Relaxed structures: TiRuV4W2O20

A uniaxial stress strained TiRuV4W2O20 along [001]. Positive strain is tensile. Indices refer to the conventional cell of the ordered crystal (Pm). The atoms and the rest of the lattice relaxed, so that the only stress is the imposed one.

TiRuV4W2O20 (Pm), relaxed in PBE:
{"group": "Pm", "cell": {"a": 6.86, "b": 5.495, "c": 11.825, "beta": 92.27}, "sites": [["O", "1a", 0.0064, 0, 0.0541], ["O", "1a", 0.2078, 0, 0.8355], ["O", "1a", 0.3246, 0, 0.3206], ["O", "1a", 0.4783, 0, 0.5588], ["O", "1b", 0.0153, 0.5, 0.4465], ["O", "1b", 0.5348, 0.5, 0.9448], ["O", "1b", 0.6882, 0.5, 0.1821], ["O", "1b", 0.7741, 0.5, 0.65], ["O", "2c", 0.0043, 0.2434, 0.2533], ["O", "2c", 0.1597, 0.2322, 0.6322], ["O", "2c", 0.3301, 0.2419, 0.1229], ["O", "2c", 0.4932, 0.2593, 0.7486], ["O", "2c", 0.6922, 0.2654, 0.3813], ["O", "2c", 0.846, 0.2616, 0.855], ["Ru", "1b", 0.0102, 0.5, 0.6028], ["Ti", "1a", 0.5403, 0, 0.4082], ["V", "1a", 0.1277, 0, 0.2089], ["V", "1a", 0.3292, 0, 0.6771], ["V", "1b", 0.6202, 0.5, 0.7985], ["V", "1b", 0.8432, 0.5, 0.3297], ["W", "1a", 0.9782, 0, 0.9019], ["W", "1b", 0.4705, 0.5, 0.0936]]}

TiRuV4W2O20 (Pm), -1.2% uniaxial strain along [001], relaxed in PBE:
{"group": "Pm", "cell": {"a": 6.87, "b": 5.517, "c": 11.684, "beta": 92.32}, "sites": [["O", "1a", 0.2125, 0, 0.8392], ["O", "1a", 0.3281, 0, 0.319], ["O", "1a", 0.474, 0, 0.5585], ["O", "1a", 0.9994, 0, 0.0546], ["O", "1b", 0.0207, 0.5, 0.447], ["O", "1b", 0.5424, 0.5, 0.9447], ["O", "1b", 0.6854, 0.5, 0.1844], ["O", "1b", 0.77, 0.5, 0.6463], ["O", "2c", 0.0047, 0.2426, 0.2542], ["O", "2c", 0.1558, 0.2306, 0.6348], ["O", "2c", 0.3276, 0.2425, 0.12], ["O", "2c", 0.4922, 0.2599, 0.7477], ["O", "2c", 0.6951, 0.2661, 0.3846], ["O", "2c", 0.8493, 0.2612, 0.8509], ["Ru", "1b", 0.0104, 0.5, 0.6048], ["Ti", "1a", 0.5423, 0, 0.4087], ["V", "1a", 0.1268, 0, 0.2089], ["V", "1a", 0.3266, 0, 0.6792], ["V", "1b", 0.6217, 0.5, 0.7951], ["V", "1b", 0.8429, 0.5, 0.3312], ["W", "1a", 0.9782, 0, 0.9006], ["W", "1b", 0.4693, 0.5, 0.0931]]}

TiRuV4W2O20 (Pm), +1.2% uniaxial strain along [001], relaxed in PBE:
{"group": "Pm", "cell": {"a": 6.843, "b": 5.477, "c": 11.966, "beta": 92.27}, "sites": [["O", "1a", 0.0104, 0, 0.0535], ["O", "1a", 0.205, 0, 0.8335], ["O", "1a", 0.3228, 0, 0.3207], ["O", "1a", 0.4794, 0, 0.5586], ["O", "1b", 0.0127, 0.5, 0.4458], ["O", "1b", 0.5302, 0.5, 0.9452], ["O", "1b", 0.6896, 0.5, 0.1812], ["O", "1b", 0.7772, 0.5, 0.652], ["O", "2c", 0.0038, 0.2437, 0.2525], ["O", "2c", 0.1623, 0.2335, 0.6309], ["O", "2c", 0.3316, 0.2416, 0.1244], ["O", "2c", 0.4945, 0.2591, 0.7495], ["O", "2c", 0.6903, 0.2648, 0.3794], ["O", "2c", 0.8443, 0.2621, 0.8577], ["Ru", "1b", 0.0095, 0.5, 0.6009], ["Ti", "1a", 0.5382, 0, 0.4081], ["V", "1a", 0.1278, 0, 0.2084], ["V", "1a", 0.3311, 0, 0.676], ["V", "1b", 0.6192, 0.5, 0.8017], ["V", "1b", 0.8432, 0.5, 0.329], ["W", "1a", 0.9787, 0, 0.9029], ["W", "1b", 0.4715, 0.5, 0.0939]]}

TiRuV4W2O20 (Pm), +2.4% uniaxial strain along [001], relaxed in PBE:
{"group": "Pm", "cell": {"a": 6.823, "b": 5.459, "c": 12.108, "beta": 92.38}, "sites": [["O", "1a", 0.0139, 0, 0.0528], ["O", "1a", 0.2017, 0, 0.8316], ["O", "1a", 0.3215, 0, 0.3209], ["O", "1a", 0.4816, 0, 0.5585], ["O", "1b", 0.0108, 0.5, 0.4452], ["O", "1b", 0.525, 0.5, 0.9457], ["O", "1b", 0.691, 0.5, 0.1802], ["O", "1b", 0.78, 0.5, 0.6534], ["O", "2c", 0.0035, 0.2441, 0.2517], ["O", "2c", 0.165, 0.2344, 0.6293], ["O", "2c", 0.3327, 0.2413, 0.1259], ["O", "2c", 0.4952, 0.2587, 0.7505], ["O", "2c", 0.689, 0.2642, 0.3777], ["O", "2c", 0.8422, 0.2627, 0.8602], ["Ru", "1b", 0.0089, 0.5, 0.5993], ["Ti", "1a", 0.5367, 0, 0.4079], ["V", "1a", 0.128, 0, 0.2079], ["V", "1a", 0.3334, 0, 0.6743], ["V", "1b", 0.6174, 0.5, 0.8051], ["V", "1b", 0.8438, 0.5, 0.3287], ["W", "1a", 0.9788, 0, 0.9037], ["W", "1b", 0.4722, 0.5, 0.0941]]}

TiRuV4W2O20 (Pm), +2.4% uniaxial strain along [001], other dimensions held, relaxed in PBE:
{"group": "Pm", "cell": {"a": 6.859, "b": 5.495, "c": 12.111, "beta": 92.3}, "sites": [["O", "1a", 0.018, 0, 0.0525], ["O", "1a", 0.1978, 0, 0.8293], ["O", "1a", 0.3215, 0, 0.3213], ["O", "1a", 0.4811, 0, 0.5579], ["O", "1b", 0.0067, 0.5, 0.4453], ["O", "1b", 0.5241, 0.5, 0.9458], ["O", "1b", 0.6916, 0.5, 0.1801], ["O", "1b", 0.7852, 0.5, 0.6555], ["O", "2c", 0.0037, 0.2425, 0.2518], ["O", "2c", 0.1667, 0.2347, 0.6283], ["O", "2c", 0.3346, 0.2428, 0.1269], ["O", "2c", 0.4956, 0.2599, 0.7504], ["O", "2c", 0.6875, 0.2644, 0.3767], ["O", "2c", 0.8408, 0.2613, 0.8617], ["Ru", "1b", 0.0116, 0.5, 0.5996], ["Ti", "1a", 0.5364, 0, 0.407], ["V", "1a", 0.1274, 0, 0.2081], ["V", "1a", 0.3327, 0, 0.6735], ["V", "1b", 0.6162, 0.5, 0.8052], ["V", "1b", 0.8411, 0.5, 0.3288], ["W", "1a", 0.9778, 0, 0.9036], ["W", "1b", 0.4729, 0.5, 0.0946]]}
